Magnetic moments of SmFe2S4 (Cccm)

The starting structure is that of EuGa2Se4 (Cccm), with Eu replaced by Sm, Ga replaced by Fe, and Se replaced by S.

Method
VASP relaxed the atoms and the lattice in PBE, with PBE PAW potentials (S, Fe_pv, Sm_3), a 520 eV cutoff, Gaussian smearing of 0.05 eV and 5×5×2 k-points along the computed cell's own vectors. The spins are collinear and spin–orbit coupling is left out, so no moment has an orbital part. An atom's moment is the part within a sphere round it, so the atoms' moments needn't add up to the cell's. In a test, such moments on V to Ni lay typically 0.2 to 0.4 μB from measured ordered moments. In a test, a search of spin orders like the one below ended with antiparallel spins for three in four known antiferromagnets, and with parallel ones for seven in eight ferromagnets.

Computing times, on virtual CPUs of a shared server
Method | k-points | Work | Runs | Total CPU time
PBE (VASP) | 5×5×2 | 1 cell of 14 atoms, relaxed | 16 | 5.1 h
A total includes any relaxation, mostly from another method's geometry, and further runs for band edges, spin states, other properties or references, whose cells and meshes can differ.

The 4f electrons of Sm are frozen in the core, as in Sm³⁺, so no computed moment includes theirs. By Hund's rules the free ion has 0.71 μB, from spin and orbit together, and a crystal's field can lower that. The PBE formation energy is against the pure elements, each relaxed by the same method. It includes the fitted corrections of Wang et al. (2021) that the Materials Project uses: −0.503 eV for each S. In a test on known compounds, such values lay typically 0.05 eV per atom from measured enthalpies, and over 0.18 in one case of ten. It doesn't show whether the crystal is stable against other compounds.

Structure
The crystal is orthorhombic (Cccm). Its 14-atom cell in extended XYZ format, in Å:
14
Lattice="2.8083 -4.9878 0 2.8083 4.9878 0 0 0 9.9892" pbc="T T T"
S 1.438 -0.765 0
S 4.178 0.765 0
S 4.178 -0.765 4.995
S 1.438 0.765 4.995
S 1.404 -2.494 3.266
S 1.404 2.494 1.728
S 1.404 -2.494 6.723
S 1.404 2.494 8.261
Fe 2.812 -2.519 0
Fe 2.804 2.519 0
Fe 2.804 -2.519 4.995
Fe 2.812 2.519 4.995
Sm 2.808 0 2.497
Sm 2.808 0 7.492

Spin moments in μB, without the 4f electrons of Sm, in the same order of atoms:
PBE: 0.01 −0.01 −0.01 0.01 0.00 0.00 0.00 0.00 2.67 −2.67 −2.67 2.67 0.00 0.00

Results
Property | Method and value
Net spin moment of the 14-atom cell, without the 4f electrons of Sm | PBE gives 0.00 μB
Formation energy | PBE gives −1.199 eV/atom
Volume | PBE gives 19.99 Å³ per atom

In PBE the state given has antiparallel spins that cancel, and no gap or one of under 0.1 eV. Its spins started with sizes of 5 μB on Fe. The crystal was first relaxed from a start with parallel spins, and two other patterns of signs were then tried at that geometry. The lower lay 245 meV per atom of Fe below the first state, so it was relaxed in its turn and is the one given. The first had parallel spins, with a net moment of 13.69 μB for this cell. An order that wasn't tried may lie lower. The relaxation kept the symmetry of the atoms and their starting spins. Any distortions of under 0.02 Å were then averaged out.